Relaxed structures: Ga5AlN6

In Ga5AlN6, every Ga atom was replaced by B, Sc or In. Each began in the structure of Ga5AlN6, and the atoms and the lattice relaxed within its symmetry.

Sc5AlN6 (P3m1), held on the lattice of Ga5AlN6, relaxed in PBEsol:
{"group": "P3m1", "cell": {"a": 3.171, "c": 15.469}, "sites": [["Al", "1b", "1/3", "2/3", 0.6674], ["N", "1b", "1/3", "2/3", 0.1227], ["N", "1b", "1/3", "2/3", 0.4656], ["N", "1b", "1/3", "2/3", 0.7831], ["N", "1c", "2/3", "1/3", 0.2941], ["N", "1c", "2/3", "1/3", 0.6387], ["N", "1c", "2/3", "1/3", 0.9514], ["Sc", "1b", "1/3", "2/3", 0.3368], ["Sc", "1b", "1/3", "2/3", 0.9939], ["Sc", "1c", "2/3", "1/3", 0.1653], ["Sc", "1c", "2/3", "1/3", 0.5085], ["Sc", "1c", "2/3", "1/3", 0.8225]]}
